Relaxed structures: In2PbBr2I2

In In2PbBr2I2, a fraction x of the In atoms was replaced by Tl. Every composition used one cell of 7 atoms with 2 of these sites, and the atoms and the lattice relaxed.

In2PbBr2I2 (C2/m), relaxed in HSE06:
{"group": "C2/m", "cell": {"a": 16.34, "b": 4.477, "c": 8.392, "beta": 113.4}, "sites": [["Br", "4i", 0.0186, 0.5, 0.7681], ["I", "4i", 0.2106, 0, 0.2476], ["In", "4i", 0.1306, 0, 0.5634], ["Pb", "2a", 0, 0, 0]]}

In2PbBr2I2 (C2/m), relaxed in r2SCAN+rVV10:
{"group": "C2/m", "cell": {"a": 15.882, "b": 4.448, "c": 7.979, "beta": 112.04}, "sites": [["Br", "4i", 0.018, 0.5, 0.7576], ["I", "4i", 0.2141, 0, 0.2327], ["In", "4i", 0.1289, 0, 0.5657], ["Pb", "2a", 0, 0, 0]]}

In2PbBr2I2 (C2/m), relaxed in r2SCANh:
{"group": "C2/m", "cell": {"a": 16.2, "b": 4.468, "c": 8.225, "beta": 112.88}, "sites": [["Br", "4i", 0.0185, 0.5, 0.7643], ["I", "4i", 0.2119, 0, 0.2422], ["In", "4i", 0.1303, 0, 0.5653], ["Pb", "2a", 0, 0, 0]]}

TlInPbBr2I2 (Cm), relaxed in PBEsol:
{"group": "Cm", "cell": {"a": 15.774, "b": 4.385, "c": 8.097, "beta": 112.32}, "sites": [["Br", "2a", 0.0182, 0.5, 0.7588], ["Br", "2a", 0.4805, 0, 0.2418], ["I", "2a", 0.2111, 0, 0.2413], ["I", "2a", 0.2848, 0.5, 0.7604], ["In", "2a", 0.1295, 0, 0.5575], ["Pb", "2a", 0.4989, 0.5, 0.999], ["Tl", "2a", 0.377, 0.5, 0.4411]]}

TlInPbBr2I2 (Cm), relaxed in r2SCAN:
{"group": "Cm", "cell": {"a": 16.463, "b": 4.473, "c": 8.104, "beta": 112.72}, "sites": [["Br", "2a", 0.0125, 0.5, 0.7551], ["Br", "2a", 0.4799, 0, 0.24], ["I", "2a", 0.2072, 0, 0.2361], ["I", "2a", 0.2891, 0.5, 0.7698], ["In", "2a", 0.1388, 0, 0.5726], ["Pb", "2a", 0.4993, 0.5, 0.9995], ["Tl", "2a", 0.3732, 0.5, 0.4269]]}

TlInPbBr2I2 (Cm), relaxed in r2SCAN+rVV10:
{"group": "Cm", "cell": {"a": 16.154, "b": 4.445, "c": 7.893, "beta": 112.0}, "sites": [["Br", "2a", 0.0134, 0.5, 0.7506], ["Br", "2a", 0.4813, 0, 0.2451], ["I", "2a", 0.209, 0, 0.2273], ["I", "2a", 0.2873, 0.5, 0.7778], ["In", "2a", 0.1365, 0, 0.5729], ["Pb", "2a", 0.4994, 0.5, 0.9991], ["Tl", "2a", 0.3731, 0.5, 0.4273]]}

TlInPbBr2I2 (Cm), relaxed in r2SCANh:
{"group": "Cm", "cell": {"a": 16.531, "b": 4.472, "c": 8.092, "beta": 112.85}, "sites": [["Br", "2a", 0.0117, 0.5, 0.7547], ["Br", "2a", 0.4802, 0, 0.2398], ["I", "2a", 0.2066, 0, 0.2362], ["I", "2a", 0.29, 0.5, 0.7701], ["In", "2a", 0.1397, 0, 0.5752], ["Pb", "2a", 0.4994, 0.5, 0.9996], ["Tl", "2a", 0.3724, 0.5, 0.4243]]}

Tl2PbBr2I2 (C2/m), relaxed in PBEsol:
{"group": "C2/m", "cell": {"a": 16.111, "b": 4.386, "c": 7.945, "beta": 111.94}, "sites": [["Br", "4i", 0.0158, 0.5, 0.7508], ["I", "4i", 0.2091, 0, 0.2277], ["Pb", "2a", 0, 0, 0], ["Tl", "4i", 0.1318, 0, 0.569]]}

Tl2PbBr2I2 (C2/m), relaxed in r2SCAN:
{"group": "C2/m", "cell": {"a": 16.711, "b": 4.472, "c": 7.966, "beta": 112.35}, "sites": [["Br", "4i", 0.0137, 0.5, 0.7501], ["I", "4i", 0.2054, 0, 0.2221], ["Pb", "2a", 0, 0, 0], ["Tl", "4i", 0.1361, 0, 0.5834]]}

Tl2PbBr2I2 (C2/m), relaxed in r2SCANh:
{"group": "C2/m", "cell": {"a": 16.776, "b": 4.471, "c": 7.949, "beta": 112.49}, "sites": [["Br", "4i", 0.0131, 0.5, 0.7498], ["I", "4i", 0.2047, 0, 0.222], ["Pb", "2a", 0, 0, 0], ["Tl", "4i", 0.137, 0, 0.5863]]}
